Crystal record: Zr5S4 (I4/m)

Zr5S4 was derived from Zr5Se4 (I4/m) by replacing Se by S.

We optimised the atoms and lattice with plane-wave r2SCAN in VASP, keeping the symmetry. For comparison we relaxed it with PBEsol (Quantum ESPRESSO) and the machine-learned potential MACE-MPA-0.

Computing times, on virtual CPUs of a shared Intel Xeon server
Method | k-points | One run
r2SCAN (VASP) | 9×9×9 | not given
r2SCAN (GPAW) | 9×9×9 | 17 min on 8 CPUs
PBEsol (Quantum ESPRESSO) | 9×9×9 | not given
MACE-MPA-0 | n/a | under 1 s on 1 CPU
One run is the wall time to compute the 9-atom cell from scratch, at fixed geometry with those k-points, plus any analysis of its bands, orbitals and charges, which differs between methods.

The formation energy's elemental references include the S8 molecule. The density of states is a broadened average over interpolated bands, and can be 20% or more from the value at the Fermi level itself.

{"space_group": "I4/m (No. 87)", "abc_angstrom": [10.201, 10.201, 3.557], "angles": [90, 90, 90], "sites": [["S", "8h", 0.0614, 0.2591, 0], ["Zr", "2a", 0, 0, 0], ["Zr", "8h", 0.2983, 0.3717, 0]]}

Method | Formation energy (eV/atom) | Volume per atom (Å³) | Bulk modulus (GPa) | Density of states within 0.4 eV of E_F (states/eV per atom)
r2SCAN | −1.458 | 20.56 | n/a | 0.63
PBEsol | −1.425 | 19.90 | n/a | 0.66
MACE-MPA-0 | −1.290 | 20.49 | 86 | n/a

It has no band gap in r2SCAN, and the states at the Fermi level are mainly Zr d. The tight-binding model GFN1-xTB has no result, as it failed a test of convergence.

At 0 K, MACE-MPA-0 finds no imaginary vibration in a supercell of 18 atoms.